Crystal record: La2InTe (R-3m)

This crystal was built from La2InTe (Cmcm) by relaxing it anew from a structure of space group R-3m.

How was it computed?
r2SCAN: meta-GGA DFT (VASP), gave the structure
HSE06: hybrid DFT (VASP), at the r2SCAN geometry
PBEsol: plane-wave DFT (VASP), relaxed for itself

Computing times, on virtual CPUs of a shared AMD EPYC server
Method | k-points | One run
r2SCAN (VASP) | 10×10×10 | 7.2 min on 16 CPUs
PBEsol (VASP) | 10×10×10 | 3.8 min on 1 CPU
r2SCAN+D3(BJ) (VASP) | 10×10×10 | 13 min on 1 CPU
SCAN+rVV10 (VASP) | 10×10×10 | 2.4 min on 8 CPUs
HSE06 (VASP) | 8×8×8 | 18 min on 16 CPUs
One run is the wall time to compute the 4-atom cell from scratch, at fixed geometry with those k-points, plus any analysis of its bands, orbitals and charges, which differs between methods. HSE06 (VASP) takes its exact exchange from every second k-point along each axis.

The Fermi velocity is from interpolated bands, which at times puts it 10 to 20% too low. HSE06 tends to make a metal's bands too wide and its moments too large, so a GGA is often nearer to measurement. The density of states is a broadened average over interpolated bands, and can be 20% or more from the value at the Fermi level itself.

Where are the atoms?
The crystal is trigonal (R-3m). Its primitive cell in POSCAR format:
La2InTe
1.0
2.2223 3.8492 0
-2.2223 3.8492 0
0 -2.5661 8.1886
In Te La
1 1 2
Direct
0 0 0
0.5 0.5 0.5
0.249 0.249 0.7469
0.751 0.751 0.2531

What does the calculation predict?
Formation energy (eV/atom): r2SCAN gives −1.178, PBEsol gives −0.954
Volume per atom (Å³): r2SCAN gives 35.02, PBEsol gives 33.25
Density of states at E_F (states/eV per atom): r2SCAN gives 0.51, HSE06 gives 0.39, PBEsol gives 0.60
Mean Fermi velocity (10⁵ m/s): r2SCAN gives 4.5, HSE06 gives 6.0, PBEsol gives 3.9

It has no band gap in r2SCAN, and the states at the Fermi level are mainly La d and In p. It has none in HSE06 either. The machine-learned potential PET-OMAD-S has no result, as it relaxes the crystal to another structure.

What is known of its stability?
In r2SCAN another structure, of space group Cmcm, lies 86 meV/atom lower.